Computed properties of Cd2MgZnSn4O12 (R3)

Cd2MgZnSn4O12 was modelled from CdZnSn2O6 (R3; itself made from CdSnO3 by substitution) by replacing 50% of the Zn by Mg in an ordered pattern. Its cell repeats the parent's along one axis only, so it is a superlattice, whose gap and energy can be far from those of a well-mixed alloy.

Method
VASP relaxed the cell in PBE, with PBE PAW potentials (O, Mg, Zn, Cd, Sn_d), a 520 eV cutoff, Gaussian smearing of 0.02 eV. That geometry also served for the hybrid HSE06 (VASP). A copy was also relaxed with the machine-learned potential MACE-MPA-0.

Computing times, on virtual CPUs of a shared server
Method | k-points | One run
PBE (VASP) | 4×4×4 | 4.2 min on 2 CPUs
r2SCAN (VASP) | 4×4×4 | 10 min on 6 CPUs
HSE06 (VASP) | 2×2×2 | 16 min on 2 CPUs
MACE-MPA-0 | n/a | under 1 s on 1 CPU
One run is the wall time to compute the 20-atom cell from scratch, at fixed geometry with those k-points, plus any analysis of its bands, orbitals and charges, which differs between methods.

Structure
The crystal is trigonal, R3 (No. 146, hexagonal axes), with a = 5.466 Å, c = 29.337 Å. Its sites are O 9b (0.3124, 0.0009, 0.1221), 9b (0.0236, 0.3576, 0.2885), 9b (0.2933, 0.3577, 0.0428), 9b (0.6264, 0.0269, 0.2091); Mg 3a (0, 0, 0.8208); Zn 3a (0, 0, 0.3185); Cd 3a (0, 0, 0.6853), 3a (0, 0, 0.1846); Sn 3a (0, 0, 0.9253), 3a (0, 0, 0.4247), 3a (0, 0, 0.5761), 3a (0, 0, 0.0772).

Stability
At 0 K, MACE-MPA-0 finds no imaginary vibration in a supercell of 80 atoms.

Properties
Property | PBE | HSE06 | MACE-MPA-0
Band gap (eV) | 1.34 | 2.91 | n/a
Formation energy (eV/atom) | −1.603 | n/a | −1.767
Volume per atom (Å³) | 12.65 | n/a | 12.58
Bulk modulus (GPa) | n/a | n/a | 134

In PBE the gap is indirect; the valence edge is mainly O p; the conduction edge is mainly Sn s and O s.